Relaxed structures: In3Te2S

Hydrostatic pressure was applied to In3Te2S. The atoms and the lattice relaxed at each pressure.

In3Te2S (I4/mmm), unstable to distortion according to a learned potential, relaxed in PBEsol:
{"group": "I4/mmm", "cell": {"a": 4.24, "c": 17.996}, "sites": [["In", "2b", 0, 0, 0.5], ["In", "4e", 0, 0, 0.1501], ["S", "2a", 0, 0, 0], ["Te", "4e", 0, 0, 0.3309]]}

In3Te2S (I4/mmm), at 1.5 GPa, relaxed in r2SCAN:
{"group": "I4/mmm", "cell": {"a": 4.273, "c": 17.8}, "sites": [["In", "2b", 0, 0, 0.5], ["In", "4e", 0, 0, 0.1519], ["S", "2a", 0, 0, 0], ["Te", "4e", 0, 0, 0.332]]}

In3Te2S (I4/mmm), at 1.5 GPa, relaxed in PBEsol:
{"group": "I4/mmm", "cell": {"a": 4.205, "c": 17.803}, "sites": [["In", "2b", 0, 0, 0.5], ["In", "4e", 0, 0, 0.1507], ["S", "2a", 0, 0, 0], ["Te", "4e", 0, 0, 0.3305]]}

In3Te2S (I4/mmm), at 3 GPa, relaxed in r2SCAN:
{"group": "I4/mmm", "cell": {"a": 4.235, "c": 17.667}, "sites": [["In", "2b", 0, 0, 0.5], ["In", "4e", 0, 0, 0.1523], ["S", "2a", 0, 0, 0], ["Te", "4e", 0, 0, 0.3316]]}

In3Te2S (I4/mmm), at 3 GPa, relaxed in PBEsol:
{"group": "I4/mmm", "cell": {"a": 4.174, "c": 17.634}, "sites": [["In", "2b", 0, 0, 0.5], ["In", "4e", 0, 0, 0.1512], ["S", "2a", 0, 0, 0], ["Te", "4e", 0, 0, 0.3302]]}

In3Te2S (I4/mmm), at 6 GPa, relaxed in r2SCAN:
{"group": "I4/mmm", "cell": {"a": 4.171, "c": 17.44}, "sites": [["In", "2b", 0, 0, 0.5], ["In", "4e", 0, 0, 0.1527], ["S", "2a", 0, 0, 0], ["Te", "4e", 0, 0, 0.3311]]}

In3Te2S (I4/mmm), at 6 GPa, relaxed in PBEsol:
{"group": "I4/mmm", "cell": {"a": 4.118, "c": 17.368}, "sites": [["In", "2b", 0, 0, 0.5], ["In", "4e", 0, 0, 0.1518], ["S", "2a", 0, 0, 0], ["Te", "4e", 0, 0, 0.3298]]}
